Relaxed structures from a DFT study of interstitial F in Ga2O3 (C2/m)

They can include metastable forms and reference structures, such as a clean host or a free molecule. Learned potentials proposed many of the starting structures, and made any amorphous part.

A periodic cell (FGa32O48, charge -1), relaxed in r2SCAN:
81
Lattice="7.5168 1.5199 -5.6385 -6.1282 7.5993 -0.0024 4.7396 7.5993 5.6432" pbc="T T T"
O 3.444 6.074 -5.282
Ga 5.317 3.033 -4.624
Ga 5.322 6.075 -4.605
O 7.23 3.005 -4.348
O 1.092 7.603 -4.265
Ga 8.172 4.554 -4.004
Ga 2.082 6.08 -4.012
Ga 2.106 9.11 -3.993
O 4.954 1.514 -3.471
O 4.962 7.594 -3.463
O 5.043 4.55 -3.442
O 2.554 3.023 -2.223
O 7.951 4.56 -2.182
O 2.571 6.094 -2.247
O 8.686 7.578 -2.222
O 2.567 9.146 -2.216
F 4.089 12.165 -2.148
Ga 5.654 4.56 -1.699
Ga -0.689 6.037 -1.684
Ga 5.399 7.684 -1.69
Ga -0.749 9.065 -1.698
Ga 5.362 10.725 -1.711
O 0.337 4.536 -1.409
O 0.293 7.569 -1.418
O 6.404 9.19 -1.395
O 6.475 12.176 -1.348
O 6.351 6.208 -1.238
O 0.227 10.517 -1.235
Ga 2.279 4.565 -1.09
Ga 2.193 7.599 -1.066
Ga 8.311 9.129 -1.066
Ga 2.195 1.511 -1.043
Ga 8.277 6.107 -1.022
Ga 2.15 10.618 -1.013
O 4.159 4.548 -0.442
O -2.03 6.066 -0.383
O 4.07 7.633 -0.381
O -2.064 9.089 -0.401
O 10.211 9.124 -0.388
O 4.059 10.579 -0.309
O 4.059 13.75 -0.319
O 2.071 6.067 0.296
O -4.096 7.57 0.331
O 8.153 7.647 0.346
O 2.045 3.033 0.381
O 2.015 9.094 0.355
O 8.173 10.649 0.362
O 2.028 12.165 0.362
Ga 4 6.105 0.94
Ga -2.159 7.561 0.981
Ga -2.174 10.648 1.016
Ga 3.91 12.157 1.03
Ga 3.926 15.195 1.019
Ga 3.903 9.129 1.052
O -0.279 4.584 1.286
O -0.243 7.559 1.319
O 5.876 6.107 1.404
O 5.824 9.126 1.373
O -0.278 10.647 1.42
O 5.817 12.162 1.366
Ga 0.766 6.06 1.623
Ga 6.817 10.643 1.645
Ga 6.843 7.629 1.665
Ga 0.681 9.105 1.659
Ga 0.702 12.171 1.686
O 3.694 4.655 2.085
O -2.409 9.035 2.098
O 3.571 7.594 2.173
O 3.544 10.648 2.216
O 3.548 13.675 2.2
O 1.198 9.11 3.421
O 1.213 12.166 3.443
O 1.177 15.196 3.434
Ga 4.036 7.565 3.948
Ga -2.159 12.106 3.913
Ga 4.055 10.625 3.972
O 5.039 9.094 4.234
O -1.119 13.638 4.262
Ga 0.825 10.635 4.577
Ga 0.793 13.669 4.584
O 2.715 10.635 5.27

A periodic cell (FGa32O48, charge +1), relaxed in r2SCAN:
81
Lattice="7.5168 1.5199 -5.6385 -6.1282 7.5993 -0.0024 4.7396 7.5993 5.6432" pbc="T T T"
O 3.452 6.085 -5.331
Ga 5.385 5.999 -4.68
Ga 5.327 3.032 -4.627
O 7.261 3.053 -4.265
O 1.124 7.608 -4.263
Ga 2.089 9.127 -4.115
Ga 2.154 6.098 -3.995
O 5.17 7.492 -3.585
O 4.973 1.523 -3.469
O 4.96 4.537 -3.481
O 4.023 9.246 -2.385
O 2.61 3.052 -2.222
O 2.621 6.134 -2.213
O 8.725 7.619 -2.229
O 2.585 9.179 -2.21
O 2.626 12.157 -2.192
Ga 5.485 4.607 -1.736
Ga -0.628 6.098 -1.726
Ga 5.337 7.657 -1.748
Ga -0.68 9.137 -1.711
Ga 5.342 10.592 -1.559
O 0.348 4.573 -1.419
O 6.421 6.142 -1.414
O 0.356 7.635 -1.43
O 6.435 9.13 -1.428
O 0.328 10.658 -1.434
O 6.373 12.12 -1.418
Ga 2.249 1.532 -1.078
Ga 2.239 4.578 -1.09
Ga 8.33 6.133 -1.063
Ga 8.331 9.134 -1.076
Ga 2.202 7.547 -0.939
Ga 2.162 10.762 -0.914
O -1.997 6.061 -0.472
O 4.133 4.607 -0.43
O -1.983 9.116 -0.382
O 10.242 9.139 -0.368
O 4.104 13.712 -0.376
O 4.083 7.593 -0.32
O 4.05 10.722 -0.241
O 2.128 3.015 0.349
O 8.177 7.638 0.329
O 2.037 9.145 0.332
O 8.175 10.651 0.325
O 2.046 6.063 0.354
O -4.003 7.615 0.36
O 2.028 12.243 0.359
Ga -2.116 7.481 0.897
Ga -2.091 10.775 0.863
Ga 3.94 15.215 1.001
Ga 3.95 6.134 1.051
Ga 3.927 9.153 1.087
Ga 3.954 12.198 1.068
O -0.213 4.505 1.303
O -0.263 7.607 1.318
O -0.236 10.678 1.286
O 5.846 6.127 1.373
O 5.841 9.161 1.361
O 5.869 12.194 1.383
Ga 6.848 7.644 1.638
Ga 0.794 3.03 1.663
Ga 0.688 6.059 1.659
Ga 0.698 9.139 1.653
Ga 6.86 10.668 1.651
Ga 0.698 12.208 1.659
O 3.623 4.577 2.148
F -2.228 9.287 2.105
O 3.556 7.635 2.213
O 3.558 10.674 2.233
O 3.578 13.715 2.174
O 1.183 9.131 3.41
O 1.157 12.136 3.416
O 1.188 15.209 3.417
Ga -2.088 12.159 3.942
Ga 4.062 7.613 3.967
Ga 4.078 10.647 3.981
O 5.076 9.125 4.279
O -1.08 13.683 4.258
Ga 0.837 13.659 4.532
Ga 0.792 10.626 4.572
O 2.722 10.627 5.257

A periodic cell (FGa32O48, charge +3), relaxed in r2SCAN:
81
Lattice="7.5168 1.5199 -5.6385 -6.1282 7.5993 -0.0024 4.7396 7.5993 5.6432" pbc="T T T"
O 3.496 6.142 -5.277
Ga 5.391 5.917 -4.813
Ga 5.298 3.014 -4.635
O 7.215 3.078 -4.295
O 1.079 7.56 -4.311
Ga 1.983 9.115 -4.27
Ga 2.131 6.07 -3.993
O 4.951 1.515 -3.475
O 4.949 4.579 -3.512
O 4.677 7.989 -3.178
O 4.006 9.113 -2.543
O 2.594 8.939 -2.398
O 2.616 3.047 -2.224
O 2.569 6.084 -2.208
O 8.743 7.605 -2.219
O 2.614 12.128 -2.22
Ga 5.45 4.576 -1.755
Ga -0.653 6.069 -1.706
Ga -0.681 9.133 -1.726
O 6.479 6.075 -1.454
O 0.336 10.645 -1.472
Ga 5.528 10.685 -1.493
O 0.317 4.549 -1.367
O 0.306 7.615 -1.391
Ga 5.545 7.609 -1.421
O 6.496 9.154 -1.397
O 6.474 12.217 -1.4
Ga 2.238 1.55 -1.081
Ga 2.227 4.556 -1.08
Ga 8.394 6.095 -1.071
Ga 8.406 9.135 -1.075
Ga 2.169 7.496 -0.958
Ga 2.158 10.754 -0.934
O 4.137 4.619 -0.423
O 10.261 9.128 -0.366
O -1.973 9.167 -0.355
O 4.078 10.641 -0.375
O 4.123 13.674 -0.375
O -1.971 6.056 -0.316
O 4.081 7.604 -0.319
O 8.178 7.609 0.319
O -4.005 7.655 0.346
O 2.026 9.131 0.253
O 8.182 10.661 0.305
O 2.097 3.044 0.365
O 2.035 6.059 0.366
O 2.053 12.207 0.352
Ga -2.091 7.622 0.815
Ga -2.106 10.802 0.902
Ga 3.939 9.136 1.049
Ga 3.956 12.189 1.049
Ga 3.912 15.183 1.016
Ga 3.949 6.126 1.07
O 5.861 9.128 1.347
O -0.237 10.686 1.304
O 5.865 12.157 1.349
O -0.327 4.581 1.409
O 5.862 6.137 1.352
O -0.311 7.611 1.397
Ga 0.721 9.147 1.62
Ga 6.874 10.644 1.645
Ga 0.734 3.061 1.652
Ga 0.71 6.088 1.674
Ga 6.895 7.63 1.681
Ga 0.721 12.217 1.663
O 3.617 4.592 2.175
O 3.531 7.638 2.192
F -2.292 9.313 2.215
O 3.566 10.652 2.161
O 3.561 13.683 2.195
O 1.203 9.124 3.38
O 1.22 12.18 3.426
O 1.261 15.209 3.449
Ga 4.051 7.621 3.939
Ga 4.1 10.623 3.906
Ga -2.067 12.204 3.956
O 5.085 9.113 4.252
O -1.058 13.718 4.258
Ga 0.855 10.631 4.521
Ga 0.838 13.678 4.558
O 2.74 10.593 5.188

A periodic cell (FGa32O48, atomic moments summing to 0.9 μB), relaxed in r2SCAN:
81
Lattice="7.5168 1.5199 -5.6385 -6.1282 7.5993 -0.0024 4.7396 7.5993 5.6432" pbc="T T T"
O 3.427 6.077 -5.296
Ga 5.292 3.022 -4.63
Ga 5.296 6.078 -4.619
O 7.204 2.993 -4.319
O 1.097 7.609 -4.255
Ga 2.086 6.083 -4
Ga 2.121 9.108 -3.983
O 4.934 1.516 -3.46
O 4.995 4.549 -3.462
O 4.945 7.589 -3.463
O 2.561 3.038 -2.218
O 8.216 4.555 -2.224
O 2.575 6.086 -2.232
O 8.687 7.567 -2.205
O 2.573 9.143 -2.204
F 4.049 12.162 -2.196
Ga 5.435 4.556 -1.685
Ga -0.692 6.064 -1.677
Ga 5.416 7.634 -1.695
Ga -0.715 9.101 -1.699
Ga 5.38 10.678 -1.69
O 0.314 4.547 -1.384
O 6.394 6.103 -1.365
O 0.303 7.592 -1.409
O 6.41 9.144 -1.378
O 0.278 10.616 -1.371
O 6.447 12.162 -1.352
Ga 2.217 1.515 -1.058
Ga 2.232 4.566 -1.074
Ga 2.205 7.589 -1.06
Ga 8.319 9.129 -1.063
Ga 8.289 6.144 -0.955
Ga 2.168 10.572 -0.958
O 4.1 4.551 -0.404
O -2.037 6.071 -0.382
O 4.092 7.608 -0.375
O -2.035 9.116 -0.4
O 10.208 9.12 -0.379
O 4.071 10.584 -0.31
O 4.07 13.739 -0.315
O 2.062 6.063 0.323
O -4.084 7.596 0.336
O 8.16 10.646 0.348
O 2.035 12.162 0.336
O 2.053 3.034 0.371
O 8.152 7.644 0.357
O 2.018 9.082 0.363
Ga 3.979 6.113 0.987
Ga -2.16 7.562 0.985
Ga -2.174 10.641 1.04
Ga 3.919 12.163 1.039
Ga 3.932 15.204 1.036
Ga 3.918 9.123 1.059
O -0.305 4.582 1.314
O 5.886 6.115 1.323
O -0.25 7.549 1.323
O -0.258 10.643 1.329
O 5.824 9.136 1.386
O 5.819 12.167 1.375
Ga 0.61 3.026 1.512
Ga 0.754 6.058 1.647
Ga 6.837 7.634 1.673
Ga 0.669 9.098 1.663
Ga 6.823 10.652 1.651
Ga 0.694 12.173 1.664
O 3.739 4.643 2.117
O -2.382 9.038 2.116
O 3.578 7.602 2.192
O 3.54 10.65 2.207
O 3.551 13.68 2.204
O 1.18 9.112 3.42
O 1.18 12.162 3.426
O 1.176 15.195 3.435
Ga -2.138 12.128 3.944
Ga 4.044 7.584 3.97
Ga 4.04 10.632 3.962
O 5.043 9.115 4.262
O -1.108 13.656 4.275
Ga 0.813 10.638 4.574
Ga 0.8 13.672 4.582
O 2.705 10.634 5.269

A periodic cell (FGa32O48, charge +2, atomic moments summing to 0.9 μB), relaxed in r2SCAN:
81
Lattice="7.5168 1.5199 -5.6385 -6.1282 7.5993 -0.0024 4.7396 7.5993 5.6432" pbc="T T T"
O 3.456 6.115 -5.31
Ga 5.349 6.025 -4.683
Ga 5.307 3.046 -4.625
O 7.227 3.078 -4.278
O 1.092 7.586 -4.285
Ga 2.013 9.13 -4.229
Ga 2.133 6.085 -3.994
O 4.962 1.529 -3.467
O 4.949 4.565 -3.481
O 5.116 7.588 -3.502
O 3.942 9.098 -2.483
O 2.563 9.058 -2.313
O 2.617 3.047 -2.216
O 2.597 6.114 -2.211
O 8.736 7.615 -2.22
O 2.606 12.143 -2.204
Ga 5.47 4.591 -1.733
Ga -0.639 6.08 -1.72
Ga -0.686 9.131 -1.71
Ga 5.424 7.618 -1.645
Ga 5.49 10.655 -1.519
O 0.341 4.56 -1.402
O 6.452 6.104 -1.402
O 0.332 7.623 -1.412
O 6.459 9.13 -1.42
O 0.332 10.646 -1.442
O 6.445 12.19 -1.404
Ga 2.24 1.54 -1.073
Ga 2.236 4.563 -1.082
Ga 8.361 6.117 -1.061
Ga 8.372 9.135 -1.069
Ga 2.179 7.511 -0.93
Ga 2.157 10.765 -0.92
O 4.135 4.606 -0.419
O -1.987 6.065 -0.425
O 10.253 9.141 -0.362
O 4.073 10.666 -0.35
O 4.114 13.69 -0.375
O 4.089 7.588 -0.327
O -1.979 9.133 -0.345
O -4.008 7.628 0.349
O 8.18 7.628 0.326
O 2.042 9.146 0.287
O 8.172 10.657 0.318
O 2.105 3.026 0.364
O 2.04 6.053 0.366
O 2.046 12.218 0.364
Ga -2.096 7.536 0.86
Ga -2.109 10.78 0.895
Ga 3.919 15.206 1.013
Ga 3.954 6.125 1.058
Ga 3.942 9.14 1.056
Ga 3.956 12.197 1.055
O -0.272 4.557 1.349
O -0.265 7.63 1.343
O 5.851 9.149 1.348
O -0.245 10.679 1.307
O 5.853 6.129 1.375
O 5.864 12.172 1.363
Ga 6.867 7.639 1.65
Ga 0.729 9.153 1.644
Ga 0.75 3.058 1.657
Ga 0.698 6.085 1.671
Ga 6.868 10.657 1.658
Ga 0.707 12.21 1.664
O 3.615 4.582 2.167
O 3.541 7.637 2.196
F -2.308 9.288 2.197
O 3.572 10.661 2.186
O 3.571 13.701 2.181
O 1.198 9.135 3.407
O 1.201 12.162 3.417
O 1.216 15.22 3.425
Ga 4.051 7.625 3.949
Ga 4.072 10.645 3.953
Ga -2.077 12.192 3.951
O 5.072 9.128 4.267
O -1.07 13.711 4.259
Ga 0.843 13.674 4.534
Ga 0.841 10.646 4.564
O 2.729 10.641 5.25

A periodic cell (FGa32O48, atomic moments summing to 0.9 μB), relaxed in r2SCAN:
81
Lattice="7.5168 1.5199 -5.6385 -6.1282 7.5993 -0.0024 4.7396 7.5993 5.6432" pbc="T T T"
O 3.418 6.061 -5.284
Ga 5.317 3.03 -4.605
Ga 5.315 6.061 -4.609
O 7.23 3.037 -4.292
O 1.1 7.574 -4.332
Ga 8.24 4.537 -3.968
Ga 2.083 6.064 -3.978
Ga 2.081 9.106 -4.01
O 4.936 4.551 -3.455
O 4.976 7.587 -3.466
O 4.995 1.506 -3.45
F 3.739 9.826 -2.787
O 2.559 3.03 -2.211
O 2.533 6.064 -2.198
O 8.695 7.588 -2.188
O 2.535 12.145 -2.185
O 1.997 9.01 -2.136
Ga 5.404 4.591 -1.689
Ga -0.751 6.02 -1.69
Ga 5.396 7.609 -1.679
Ga -0.638 9.103 -1.687
Ga 5.413 10.633 -1.644
O 0.28 4.527 -1.372
O 6.406 6.098 -1.379
O 6.403 9.109 -1.352
O 0.212 7.518 -1.303
O 0.234 10.683 -1.336
O 6.405 12.16 -1.324
Ga 2.23 1.502 -1.062
Ga 2.182 4.534 -1.057
Ga 8.319 6.076 -1.036
Ga 2.12 7.512 -0.958
Ga 8.315 9.11 -1.037
Ga 2.134 10.644 -0.998
O 4.075 4.588 -0.377
O -2.054 6.04 -0.363
O 4.041 7.619 -0.387
O -2.017 9.116 -0.404
O 10.214 9.115 -0.367
O 4.085 13.674 -0.366
O 4.054 10.634 -0.345
O -4.068 7.591 0.343
O 2.071 3.003 0.371
O 2.035 6.033 0.373
O 8.162 7.602 0.36
O 2.007 9.106 0.394
O 8.159 10.621 0.368
O 2.037 12.181 0.357
Ga 3.928 6.084 1.05
Ga -2.149 7.579 0.99
Ga -2.137 10.7 0.95
Ga 3.922 12.145 1.031
Ga 3.927 15.188 1.028
Ga 3.888 9.118 1.055
O -0.252 7.55 1.349
O -0.235 10.694 1.321
O -0.288 4.524 1.372
O 5.832 6.093 1.362
O 5.806 9.118 1.379
O 5.817 12.147 1.394
Ga 0.705 6.036 1.685
Ga 6.822 7.612 1.662
Ga 0.643 9.12 1.687
Ga 6.815 10.63 1.66
Ga 0.73 12.197 1.682
O -2.078 9.201 2.125
O 3.577 4.555 2.189
O 3.553 7.59 2.202
O 3.542 10.635 2.212
O 3.552 13.663 2.182
O 1.136 9.113 3.449
O 1.183 15.179 3.426
O 1.179 12.155 3.452
Ga 4.038 7.586 3.974
Ga 4.034 10.603 3.977
Ga -2.097 12.15 3.966
O -1.091 13.668 4.237
O 5.049 9.097 4.258
Ga 0.801 10.63 4.605
Ga 0.803 13.671 4.603
O 2.694 10.618 5.279

A periodic cell (FGa64O96, charge -1), relaxed in r2SCAN:
161
Lattice="0 -12.1589 0 10.8679 0 5.6456 -2.7772 -6.0795 11.2817" pbc="T T T"
O -0.286 -10.667 1.315
O -0.288 -7.557 1.315
O -0.284 -4.551 1.382
O -0.284 -1.514 1.381
Ga 0.728 -12.16 1.658
Ga 0.649 -9.111 1.656
Ga 0.728 -6.064 1.659
Ga 0.714 -3.032 1.665
O 3.741 -10.726 2.122
O 3.735 -7.499 2.122
O 3.584 -4.544 2.204
O 3.585 -1.522 2.202
O 1.182 -12.133 3.439
O 1.182 -6.093 3.439
O 1.18 -3.034 3.439
O 0.477 -9.112 3.479
F 2.752 -9.115 3.52
Ga 3.995 -10.571 3.958
Ga 3.994 -7.654 3.957
Ga 4.056 -4.573 3.979
Ga 4.056 -1.493 3.978
O 5.024 -12.117 4.279
O 5.111 -9.112 4.314
O 5.023 -6.108 4.278
O 5.036 -3.033 4.269
Ga 0.818 -13.672 4.596
Ga 6.93 -12.144 4.596
Ga 0.771 -10.653 4.636
Ga 6.97 -9.113 4.593
Ga 0.769 -7.572 4.636
Ga 6.93 -6.08 4.6
Ga 0.819 -4.555 4.597
Ga 6.94 -3.033 4.603
O 2.707 -13.681 5.277
O 8.83 -12.163 5.288
O 2.68 -10.699 5.348
O 8.846 -9.114 5.292
O 2.679 -7.526 5.347
O 8.831 -6.063 5.289
O 2.707 -4.543 5.278
O 8.838 -3.034 5.29
O 0.634 -12.182 6.01
O 6.799 -10.635 6.015
O 0.645 -9.113 6.03
O 6.799 -7.591 6.016
O 0.634 -6.041 6.011
O 6.777 -4.552 5.997
O 0.644 -3.032 5.995
O 6.778 -1.514 5.996
Ga 2.535 -12.151 6.691
Ga 8.671 -10.64 6.695
Ga 2.529 -9.114 6.694
Ga 8.67 -7.588 6.696
Ga 2.536 -6.075 6.691
Ga 8.674 -4.553 6.679
Ga 2.545 -3.033 6.665
Ga 8.673 -1.516 6.68
O -1.693 -13.674 7.018
O 4.449 -12.157 7.035
O 4.438 -9.111 7.03
O 4.449 -6.065 7.035
O -1.693 -4.547 7.018
O 4.454 -3.031 7.021
O -1.688 -10.626 7.086
O -1.687 -7.595 7.086
Ga -0.689 -15.19 7.305
Ga 5.453 -13.671 7.312
Ga -0.697 -12.157 7.312
Ga 5.442 -10.633 7.297
Ga -0.681 -9.111 7.341
Ga 5.442 -7.589 7.298
Ga -0.697 -6.063 7.313
Ga 5.453 -4.549 7.312
O 2.182 -13.68 7.832
O 8.305 -12.166 7.844
O 8.305 -6.061 7.844
O 2.182 -4.547 7.831
O 8.304 -3.035 7.841
O 2.169 -10.631 7.87
O 8.388 -9.114 7.871
O 2.17 -7.596 7.869
O -0.229 -15.193 9.085
O 5.935 -13.676 9.083
O -0.208 -12.153 9.08
O 5.935 -10.645 9.069
O -0.198 -9.115 9.105
O 5.935 -7.581 9.069
O -0.207 -6.076 9.081
O 5.936 -4.55 9.083
Ga 2.663 -13.679 9.6
Ga 8.732 -12.197 9.621
Ga 2.682 -10.624 9.623
Ga 8.962 -9.114 9.625
Ga 2.682 -7.605 9.623
Ga 8.732 -6.029 9.622
Ga 2.663 -4.55 9.598
Ga 8.774 -3.035 9.618
O 3.666 -15.194 9.889
O 9.777 -13.686 9.902
O 3.661 -12.158 9.895
O 3.692 -9.114 9.913
O 3.662 -6.07 9.893
O 9.778 -4.541 9.903
O 9.706 -10.737 10.068
O 9.705 -7.489 10.068
Ga -0.558 -16.718 10.245
Ga 5.564 -15.193 10.248
Ga -0.558 -13.67 10.245
Ga 5.557 -12.155 10.243
Ga -0.566 -10.638 10.242
Ga 5.627 -9.113 10.218
Ga -0.566 -7.593 10.243
Ga 5.557 -6.071 10.243
O 1.327 -16.708 10.886
O 7.448 -15.192 10.935
O 1.326 -13.678 10.888
O 7.425 -12.179 10.945
O 1.34 -10.621 10.925
O 7.507 -9.113 10.916
O 1.34 -7.607 10.925
O 7.425 -6.047 10.945
O 5.387 -13.679 11.64
O -0.721 -12.14 11.628
O 5.42 -10.619 11.627
O -0.726 -9.114 11.643
O 5.421 -7.607 11.625
O -0.72 -6.087 11.629
O 5.386 -4.546 11.64
O -0.734 -15.195 11.688
Ga 1.172 -15.192 12.342
Ga 7.263 -13.671 12.339
Ga 1.21 -12.111 12.287
Ga 7.298 -10.623 12.313
Ga 1.169 -9.114 12.342
Ga 7.298 -7.602 12.313
Ga 1.211 -6.113 12.286
Ga 7.263 -4.555 12.339
O 3.087 -15.189 12.644
O 3.121 -12.119 12.62
O 3.122 -6.106 12.617
O 3.085 -9.112 12.659
Ga 4.106 -7.61 12.948
Ga 4.053 -16.719 12.954
Ga 4.057 -13.662 12.957
Ga 4.105 -10.615 12.951
O 6.91 -15.193 13.496
O 6.915 -12.143 13.492
O 6.907 -9.113 13.488
O 6.915 -6.084 13.491
O 4.561 -16.721 14.719
O 4.563 -13.661 14.722
O 4.533 -10.63 14.733
O 4.532 -7.595 14.732
Ga 7.402 -15.196 15.265
Ga 7.39 -12.154 15.265
Ga 7.393 -9.117 15.258
Ga 7.39 -6.079 15.265
O 8.399 -16.719 15.538
O 8.399 -13.673 15.538
O 8.388 -10.634 15.566
O 8.388 -7.598 15.566

A periodic cell (FGa64O96, charge +1), relaxed in r2SCAN:
161
Lattice="0 -12.1589 0 10.8679 0 5.6456 -2.7772 -6.0795 11.2817" pbc="T T T"
O -0.284 -10.623 1.4
O -0.279 -7.612 1.383
O -0.283 -4.551 1.384
O -0.285 -1.529 1.406
Ga 0.666 -12.157 1.556
Ga 0.737 -9.111 1.69
Ga 0.702 -6.079 1.658
Ga 0.738 -3.046 1.677
F 3.876 -10.493 2.144
O 3.754 -1.626 2.09
O 3.595 -7.618 2.182
O 3.569 -4.581 2.213
O 2.622 -12.035 3.278
O 1.195 -6.082 3.427
O 1.174 -12.121 3.458
O 1.225 -9.148 3.468
O 1.201 -3.016 3.46
Ga 3.938 -1.479 3.923
Ga 4.039 -7.618 3.971
Ga 4.058 -4.548 3.987
Ga 3.942 -10.702 4.111
O 5.035 -12.166 4.249
O 4.981 -9.176 4.255
O 5.032 -6.09 4.267
O 5.001 -2.997 4.27
Ga 6.934 -12.163 4.591
Ga 6.913 -9.135 4.602
Ga 0.834 -7.581 4.599
Ga 6.939 -6.085 4.61
Ga 0.832 -4.575 4.594
Ga 6.914 -3.031 4.598
Ga 0.783 -13.758 4.729
Ga 0.754 -10.546 4.745
O 2.672 -13.706 5.333
O 8.839 -12.158 5.296
O 8.828 -9.129 5.294
O 2.708 -7.598 5.289
O 8.835 -6.088 5.298
O 2.709 -4.56 5.289
O 8.828 -3.036 5.297
O 2.64 -10.583 5.421
O 0.621 -12.156 6.002
O 6.766 -10.644 5.997
O 0.616 -9.072 6.037
O 6.772 -7.612 5.994
O 0.652 -6.077 5.993
O 6.776 -4.557 5.999
O 0.631 -3.075 6.032
O 6.773 -1.511 5.997
Ga 2.516 -12.154 6.742
Ga 8.655 -10.634 6.681
Ga 2.534 -9.1 6.742
Ga 8.67 -7.607 6.686
Ga 2.552 -6.071 6.67
Ga 8.668 -4.558 6.688
Ga 2.552 -3.05 6.697
Ga 8.654 -1.526 6.684
O -1.678 -13.689 7.018
O 4.43 -12.146 7.019
O -1.686 -10.64 7.005
O 4.447 -9.111 7.037
O -1.693 -7.583 7.033
O 4.453 -6.073 7.028
O -1.684 -4.569 7.036
O 4.448 -3.038 7.037
Ga -0.703 -15.211 7.341
Ga 5.437 -13.668 7.298
Ga -0.71 -12.161 7.326
Ga 5.444 -10.631 7.318
Ga -0.726 -9.11 7.329
Ga 5.454 -7.592 7.313
Ga -0.672 -6.079 7.309
Ga 5.455 -4.554 7.314
O 8.323 -12.158 7.842
O 8.309 -9.123 7.848
O 2.171 -7.576 7.841
O 8.321 -6.084 7.846
O 2.175 -4.565 7.847
O 2.154 -13.685 7.856
O 2.141 -10.635 7.895
O 8.314 -3.037 7.852
O -0.206 -15.199 9.104
O 5.931 -13.675 9.071
O -0.223 -12.161 9.086
O 5.949 -10.641 9.081
O -0.22 -9.139 9.082
O 5.939 -7.598 9.082
O -0.216 -6.083 9.091
O 5.94 -4.559 9.082
Ga 2.692 -13.672 9.601
Ga 8.768 -12.161 9.618
Ga 2.673 -10.644 9.642
Ga 8.779 -9.115 9.618
Ga 2.704 -7.603 9.586
Ga 8.794 -6.082 9.621
Ga 2.68 -4.566 9.607
Ga 8.795 -3.041 9.62
O 3.665 -15.2 9.898
O 9.804 -13.665 9.893
O 3.678 -12.158 9.906
O 9.786 -10.645 9.894
O 3.679 -9.127 9.889
O 9.796 -7.606 9.904
O 3.675 -6.079 9.907
O 9.795 -4.559 9.909
Ga -0.557 -16.72 10.241
Ga 5.58 -15.198 10.233
Ga -0.586 -13.67 10.237
Ga 5.584 -12.161 10.236
Ga -0.581 -10.649 10.245
Ga 5.581 -9.119 10.24
Ga -0.564 -7.626 10.217
Ga 5.584 -6.079 10.24
O 1.339 -7.634 10.846
O 1.348 -16.733 10.935
O 7.468 -15.197 10.932
O 1.333 -13.645 10.886
O 7.465 -12.167 10.937
O 1.324 -10.664 10.93
O 7.462 -9.12 10.937
O 7.465 -6.08 10.933
O 5.414 -13.679 11.633
O -0.731 -12.173 11.638
O 5.418 -10.652 11.633
O -0.724 -9.127 11.633
O 5.401 -7.598 11.638
O 5.407 -4.557 11.634
O -0.687 -15.226 11.673
O -0.676 -6.072 11.676
Ga 1.247 -15.089 12.184
Ga 1.231 -6.204 12.203
Ga 7.284 -13.688 12.334
Ga 1.161 -12.155 12.349
Ga 7.278 -10.642 12.336
Ga 1.21 -9.201 12.285
Ga 7.273 -7.596 12.335
Ga 7.282 -4.564 12.33
O 3.11 -15.179 12.612
O 3.121 -9.158 12.608
O 3.081 -6.075 12.642
O 3.078 -12.165 12.653
Ga 4.078 -16.712 12.947
Ga 4.063 -7.616 12.949
Ga 4.095 -13.668 12.953
Ga 4.1 -10.662 12.956
O 6.925 -15.207 13.495
O 6.917 -12.168 13.493
O 6.926 -9.12 13.496
O 6.909 -6.078 13.493
O 4.533 -16.718 14.722
O 4.514 -13.692 14.736
O 4.526 -10.642 14.738
O 4.536 -7.601 14.72
Ga 7.387 -15.217 15.273
Ga 7.385 -12.17 15.267
Ga 7.385 -9.123 15.275
Ga 7.389 -6.085 15.259
O 8.396 -16.731 15.587
O 8.384 -13.692 15.562
O 8.381 -10.648 15.556
O 8.391 -7.6 15.582
